Relaxed structures: CsF

In CsF, a fraction x of the F atoms was replaced by I. Every composition used one cell of 8 atoms with 4 of these sites, and the atoms and the lattice relaxed.

Cs4IF3 (Pm-3m), unstable to distortion according to a learned potential, relaxed in PBEsol (VASP):
{"group": "Pm-3m", "cell": {"a": 6.732}, "sites": [["Cs", "1a", 0, 0, 0], ["Cs", "3c", 0, 0.5, 0.5], ["F", "3d", 0, 0, 0.5], ["I", "1b", 0.5, 0.5, 0.5]]}

Cs4IF3 (Pm-3m), unstable to distortion according to a learned potential, relaxed in LDA (Quantum ESPRESSO):
{"group": "Pm-3m", "cell": {"a": 6.557}, "sites": [["Cs", "1a", 0, 0, 0], ["Cs", "3c", 0, 0.5, 0.5], ["F", "3d", 0, 0, 0.5], ["I", "1b", 0.5, 0.5, 0.5]]}

Cs2IF (P4/mmm), relaxed in r2SCAN (VASP):
{"group": "P4/mmm", "cell": {"a": 5.14, "c": 7.284}, "sites": [["Cs", "1a", 0, 0, 0], ["Cs", "1d", 0.5, 0.5, 0.5], ["F", "1c", 0.5, 0.5, 0], ["I", "1b", 0, 0, 0.5]]}

Cs2IF (P4/mmm), relaxed in PBEsol (VASP):
{"group": "P4/mmm", "cell": {"a": 5.06, "c": 7.171}, "sites": [["Cs", "1a", 0, 0, 0], ["Cs", "1d", 0.5, 0.5, 0.5], ["F", "1c", 0.5, 0.5, 0], ["I", "1b", 0, 0, 0.5]]}

Cs2IF (P4/mmm), relaxed in LDA (Quantum ESPRESSO):
{"group": "P4/mmm", "cell": {"a": 4.935, "c": 6.991}, "sites": [["Cs", "1a", 0, 0, 0], ["Cs", "1d", 0.5, 0.5, 0.5], ["F", "1c", 0.5, 0.5, 0], ["I", "1b", 0, 0, 0.5]]}

Cs4I3F (Pm-3m), unstable to distortion according to a learned potential, relaxed in PBEsol (VASP):
{"group": "Pm-3m", "cell": {"a": 7.441}, "sites": [["Cs", "1b", 0.5, 0.5, 0.5], ["Cs", "3d", 0, 0, 0.5], ["F", "1a", 0, 0, 0], ["I", "3c", 0, 0.5, 0.5]]}

Cs4I3F (Pm-3m), unstable to distortion according to a learned potential, relaxed in LDA (Quantum ESPRESSO):
{"group": "Pm-3m", "cell": {"a": 7.255}, "sites": [["Cs", "1b", 0.5, 0.5, 0.5], ["Cs", "3d", 0, 0, 0.5], ["F", "1a", 0, 0, 0], ["I", "3c", 0, 0.5, 0.5]]}
